Relaxed structures: MoSeS

Biaxial strain was applied to MoSeS in the (100) plane. Positive strain is tensile. Indices refer to the conventional cell of the ordered crystal (C2/m). On the hexagonal axes of the simpler crystal in which Se and S aren't told apart, (100) is of the type {0001}. The atoms and the rest of the lattice relaxed, so that the only stress is the imposed one.

MoSeS (C2/m), -2% biaxial strain in the (100) plane, relaxed in PBE+D3(BJ) (VASP):
{"group": "C2/m", "cell": {"a": 25.677, "b": 3.148, "c": 5.44, "beta": 101.11}, "sites": [["Mo", "4i", 0.1246, 0.5, 0.9593], ["Mo", "4i", 0.1247, 0, 0.4583], ["S", "4i", 0.0634, 0, 0.7359], ["S", "4i", 0.1862, 0.5, 0.3484], ["Se", "4i", 0.0553, 0.5, 0.2302], ["Se", "4i", 0.1937, 0, 0.8544]]}

MoSeS (C2/m), -1% biaxial strain in the (100) plane, relaxed in PBE+D3(BJ) (VASP):
{"group": "C2/m", "cell": {"a": 25.587, "b": 3.18, "c": 5.496, "beta": 101.25}, "sites": [["Mo", "4i", 0.1246, 0.5, 0.9594], ["Mo", "4i", 0.1247, 0, 0.4584], ["S", "4i", 0.0637, 0, 0.7362], ["S", "4i", 0.1859, 0.5, 0.3481], ["Se", "4i", 0.0555, 0.5, 0.2305], ["Se", "4i", 0.1935, 0, 0.8543]]}

MoSeS (C2/m), +1% biaxial strain in the (100) plane, relaxed in PBE+D3(BJ) (VASP):
{"group": "C2/m", "cell": {"a": 25.416, "b": 3.245, "c": 5.607, "beta": 101.54}, "sites": [["Mo", "4i", 0.1247, 0.5, 0.9593], ["Mo", "4i", 0.1247, 0, 0.4583], ["S", "4i", 0.0641, 0, 0.7366], ["S", "4i", 0.1855, 0.5, 0.3475], ["Se", "4i", 0.0559, 0.5, 0.2309], ["Se", "4i", 0.1932, 0, 0.854]]}

MoSeS (C2/m), +2% biaxial strain in the (100) plane, relaxed in PBE+D3(BJ) (VASP):
{"group": "C2/m", "cell": {"a": 25.336, "b": 3.277, "c": 5.662, "beta": 101.7}, "sites": [["Mo", "4i", 0.1247, 0.5, 0.9593], ["Mo", "4i", 0.1247, 0, 0.4584], ["S", "4i", 0.0643, 0, 0.7368], ["S", "4i", 0.1853, 0.5, 0.3472], ["Se", "4i", 0.0561, 0.5, 0.2311], ["Se", "4i", 0.193, 0, 0.854]]}

MoSeS (C2/m), +2% biaxial strain in the (100) plane, other dimensions held, relaxed in PBE+D3(BJ) (VASP):
{"group": "C2/m", "cell": {"a": 25.52, "b": 3.277, "c": 5.662, "beta": 101.62}, "sites": [["Mo", "4i", 0.1247, 0, 0.4583], ["Mo", "4i", 0.1247, 0.5, 0.9592], ["S", "4i", 0.0647, 0, 0.7371], ["S", "4i", 0.1848, 0.5, 0.3468], ["Se", "4i", 0.0565, 0.5, 0.2313], ["Se", "4i", 0.1926, 0, 0.8535]]}
